Relaxed structures: In3N2As

In In3N2As, every In atom was replaced by Al or Ga. Each began in the structure of In3N2As, and the atoms and the lattice relaxed within its symmetry.

In3N2As (P3m1), relaxed in OFR2 (VASP):
{"group": "P3m1", "cell": {"a": 3.73, "c": 9.536}, "sites": [["As", "1a", 0, 0, 0.7609], ["In", "1a", 0, 0, 0.039], ["In", "1b", "1/3", "2/3", 0.3309], ["In", "1c", "2/3", "1/3", 0.621], ["N", "1b", "1/3", "2/3", 0.1025], ["N", "1c", "2/3", "1/3", 0.3956]]}

In3N2As (P3m1), relaxed in AM05 (SIESTA):
{"group": "P3m1", "cell": {"a": 3.763, "c": 9.612}, "sites": [["As", "1a", 0, 0, 0.7604], ["In", "1a", 0, 0, 0.039], ["In", "1b", "1/3", "2/3", 0.3309], ["In", "1c", "2/3", "1/3", 0.6213], ["N", "1b", "1/3", "2/3", 0.1023], ["N", "1c", "2/3", "1/3", 0.3961]]}

Al3N2As (P3m1), relaxed in r2SCAN (our DFT code):
{"group": "P3m1", "cell": {"a": 3.317, "c": 8.612}, "sites": [["Al", "1a", 0, 0, 0.0458], ["Al", "1b", "1/3", "2/3", 0.3292], ["Al", "1c", "2/3", "1/3", 0.6114], ["As", "1a", 0, 0, 0.7625], ["N", "1b", "1/3", "2/3", 0.1081], ["N", "1c", "2/3", "1/3", 0.393]]}

Al3N2As (P3m1), relaxed in OFR2 (VASP):
{"group": "P3m1", "cell": {"a": 3.304, "c": 8.666}, "sites": [["Al", "1a", 0, 0, 0.0471], ["Al", "1b", "1/3", "2/3", 0.3291], ["Al", "1c", "2/3", "1/3", 0.6096], ["As", "1a", 0, 0, 0.7643], ["N", "1b", "1/3", "2/3", 0.1082], ["N", "1c", "2/3", "1/3", 0.3918]]}

Al3N2As (P3m1), relaxed in HSE06 (our DFT code):
{"group": "P3m1", "cell": {"a": 3.332, "c": 8.554}, "sites": [["Al", "1a", 0, 0, 0.0445], ["Al", "1b", "1/3", "2/3", 0.3297], ["Al", "1c", "2/3", "1/3", 0.6137], ["As", "1a", 0, 0, 0.7608], ["N", "1b", "1/3", "2/3", 0.1079], ["N", "1c", "2/3", "1/3", 0.3934]]}

Al3N2As (P3m1), relaxed in AM05 (SIESTA):
{"group": "P3m1", "cell": {"a": 3.294, "c": 8.733}, "sites": [["Al", "1a", 0, 0, 0.0489], ["Al", "1b", "1/3", "2/3", 0.3291], ["Al", "1c", "2/3", "1/3", 0.607], ["As", "1a", 0, 0, 0.7662], ["N", "1b", "1/3", "2/3", 0.1086], ["N", "1c", "2/3", "1/3", 0.3902]]}

Ga3N2As (P3m1), relaxed in OFR2 (VASP):
{"group": "P3m1", "cell": {"a": 3.425, "c": 8.658}, "sites": [["As", "1a", 0, 0, 0.7578], ["Ga", "1a", 0, 0, 0.0405], ["Ga", "1b", "1/3", "2/3", 0.3309], ["Ga", "1c", "2/3", "1/3", 0.6201], ["N", "1b", "1/3", "2/3", 0.1046], ["N", "1c", "2/3", "1/3", 0.3961]]}

Ga3N2As (P3m1), relaxed in AM05 (SIESTA):
{"group": "P3m1", "cell": {"a": 3.442, "c": 8.744}, "sites": [["As", "1a", 0, 0, 0.7582], ["Ga", "1a", 0, 0, 0.042], ["Ga", "1b", "1/3", "2/3", 0.3308], ["Ga", "1c", "2/3", "1/3", 0.6185], ["N", "1b", "1/3", "2/3", 0.1051], ["N", "1c", "2/3", "1/3", 0.3954]]}
